Relaxed structures: Pb5S2Te3

In Pb5S2Te3, one Pb atom in 20 (site 1 of 3) was replaced by Na, Al or Sb. All runs used one cell of 40 atoms, in which the atoms and the lattice relaxed.

Na substituting for Pb (site 1 of 3) in Pb5S2Te3 (R-3m), 1 in 20, relaxed in r2SCAN:
{"group": "R-3m", "cell": {"a": 8.879, "c": 54.514}, "sites": [["Na", "3a", 0, 0, 0], ["Pb", "6c", 0, 0, 0.2031], ["Pb", "6c", 0, 0, 0.4031], ["Pb", "9e", 0, 0.5, 0], ["Pb", "18h", 0.0011, 0.5005, 0.203], ["Pb", "18h", 0.0012, 0.5006, 0.5951], ["S", "6c", 0, 0, 0.1013], ["S", "18h", 0.0035, 0.5018, 0.8987], ["Te", "3b", 0, 0, 0.5], ["Te", "6c", 0, 0, 0.2975], ["Te", "9d", 0, 0.5, 0.5], ["Te", "18h", 0.0026, 0.5013, 0.7023]]}

Na substituting for Pb (site 1 of 3) in Pb5S2Te3 (R-3m), 1 in 20, relaxed in PBEsol:
{"group": "R-3m", "cell": {"a": 8.757, "c": 53.835}, "sites": [["Na", "3a", 0, 0, 0], ["Pb", "6c", 0, 0, 0.2031], ["Pb", "6c", 0, 0, 0.4035], ["Pb", "9e", 0, 0.5, 0], ["Pb", "18h", 0.0012, 0.5006, 0.2031], ["Pb", "18h", 0.0014, 0.5007, 0.5949], ["S", "6c", 0, 0, 0.1014], ["S", "18h", 0.0022, 0.5011, 0.8987], ["Te", "3b", 0, 0, 0.5], ["Te", "6c", 0, 0, 0.2973], ["Te", "9d", 0, 0.5, 0.5], ["Te", "18h", 0.0032, 0.5016, 0.7024]]}

Al substituting for Pb (site 1 of 3) in Pb5S2Te3 (R-3m), 1 in 20, relaxed in r2SCAN:
{"group": "R-3m", "cell": {"a": 8.895, "c": 54.023}, "sites": [["Al", "3a", 0, 0, 0], ["Pb", "6c", 0, 0, 0.2028], ["Pb", "6c", 0, 0, 0.4034], ["Pb", "9e", 0, 0.5, 0], ["Pb", "18h", 0.002, 0.501, 0.2033], ["Pb", "18h", 0.0037, 0.5019, 0.5955], ["S", "6c", 0, 0, 0.101], ["S", "18h", 0.0102, 0.5051, 0.1], ["Te", "3b", 0, 0, 0.5], ["Te", "6c", 0, 0, 0.2973], ["Te", "9d", 0, 0.5, 0.5], ["Te", "18h", 0.0245, 0.5123, 0.6997]]}

Al substituting for Pb (site 1 of 3) in Pb5S2Te3 (R-3m), 1 in 20, relaxed in PBEsol:
{"group": "R-3m", "cell": {"a": 8.775, "c": 53.283}, "sites": [["Al", "3a", 0, 0, 0], ["Pb", "6c", 0, 0, 0.2032], ["Pb", "6c", 0, 0, 0.403], ["Pb", "9e", 0, 0.5, 0], ["Pb", "18h", 0.0016, 0.5008, 0.2033], ["Pb", "18h", 0.0026, 0.5013, 0.595], ["S", "6c", 0, 0, 0.1012], ["S", "18h", 0.0093, 0.5047, 0.0999], ["Te", "3b", 0, 0, 0.5], ["Te", "6c", 0, 0, 0.2972], ["Te", "9d", 0, 0.5, 0.5], ["Te", "18h", 0.0264, 0.5132, 0.6996]]}

Sb substituting for Pb (site 1 of 3) in Pb5S2Te3 (R-3m), 1 in 20, relaxed in r2SCAN:
{"group": "R-3m", "cell": {"a": 8.924, "c": 54.307}, "sites": [["Pb", "6c", 0, 0, 0.2026], ["Pb", "6c", 0, 0, 0.4057], ["Pb", "9e", 0, 0.5, 0], ["Pb", "18h", 0.0001, 0.5001, 0.2029], ["Pb", "18h", 0.0003, 0.5002, 0.5946], ["S", "6c", 0, 0, 0.1012], ["S", "18h", 0.0061, 0.5031, 0.1006], ["Sb", "3a", 0, 0, 0], ["Te", "3b", 0, 0, 0.5], ["Te", "6c", 0, 0, 0.2972], ["Te", "9d", 0, 0.5, 0.5], ["Te", "18h", 0.0108, 0.5054, 0.7013]]}

Sb substituting for Pb (site 1 of 3) in Pb5S2Te3 (R-3m), 1 in 20, relaxed in PBEsol:
{"group": "R-3m", "cell": {"a": 8.801, "c": 53.586}, "sites": [["Pb", "6c", 0, 0, 0.2028], ["Pb", "6c", 0, 0, 0.4054], ["Pb", "9e", 0, 0.5, 0], ["Pb", "18h", 0, 0.5, 0.4057], ["Pb", "18h", 0, 0.5, 0.7971], ["S", "6c", 0, 0, 0.1013], ["S", "18h", 0.005, 0.5025, 0.1006], ["Sb", "3a", 0, 0, 0], ["Te", "3b", 0, 0, 0.5], ["Te", "6c", 0, 0, 0.2972], ["Te", "9d", 0, 0.5, 0.5], ["Te", "18h", 0.0103, 0.5052, 0.7014]]}
